Crystal record: BaPd2Zn (Pmmn)

BaPd2Zn was derived from BaPd2Ga (Pmmn) by replacing Ga by Zn.

Method
The geometry is from r2SCAN (our DFT code, 500 eV cutoff) under symmetry constraints. Values from the hybrid HSE06 (our DFT code), PBEsol (our DFT code) and the machine-learned potential SevenNet-l3i5 follow a separate relaxation.

Computing times, on virtual CPUs of a shared AMD EPYC server
Method | k-points | One run
r2SCAN (our DFT code) | 9×6×6 | 2.2 min on 1 CPU
r2SCAN (VASP) | 9×6×6 | not given
PBEsol (our DFT code) | 9×6×6 | 83 s on 1 CPU
r2SCAN+SOC (our DFT code) | 9×6×6 | 1.9 min on 4 CPUs
TM (VASP) | 9×6×6 | not given
HSE06 (our DFT code) | 7×5×5 | 2.5 min on 6 CPUs
SevenNet-l3i5 | n/a | under 1 s on 1 CPU
One run is the wall time to compute the 8-atom cell from scratch, at fixed geometry with those k-points, plus any analysis of its bands, orbitals and charges, which differs between methods.

HSE06 tends to make a metal's bands too wide and its moments too large, so a GGA is often nearer to measurement. The density of states is a broadened average over interpolated bands, and can be 20% or more from the value at the Fermi level itself.

Properties
Property | r2SCAN | HSE06 | PBEsol | SevenNet-l3i5
Formation energy (eV/atom) | −0.598 | −0.696 | −0.526 | −0.573
Volume per atom (Å³) | 23.47 | 23.85 | 22.63 | 24.33
Bulk modulus (GPa) | n/a | n/a | 50 | 42
Density of states at E_F (states/eV per atom) | 0.39 | 0.30 | 0.40 | n/a
Shear modulus (GPa) | n/a | n/a | 21 | 16
Debye temperature from elasticity (K) | n/a | n/a | 194 | 174
Highest phonon at Γ (cm⁻¹) | n/a | n/a | 228 | 225

It has no band gap in r2SCAN. It has none in HSE06 either. With 12×7×9 k-points in place of 9×6×6, r2SCAN gives a density of states at E_F of 0.35 states/eV per atom.

Stability
At 0 K, PBEsol finds no imaginary vibration at the zone centre.

Structure
The crystal is orthorhombic (Pmmn). Its primitive cell in POSCAR format:
BaPd2Zn
1.0
4.39 0 0
0 7.102 0
0 0 6.0226
Zn Pd Ba
2 4 2
Direct
0.5 0 0.3804
0 0.5 0.6196
0.5 0.3064 0.6219
0 0.1936 0.3781
0.5 0.6936 0.6219
0 0.8064 0.3781
0.5 0.5 0.1357
0 0 0.8643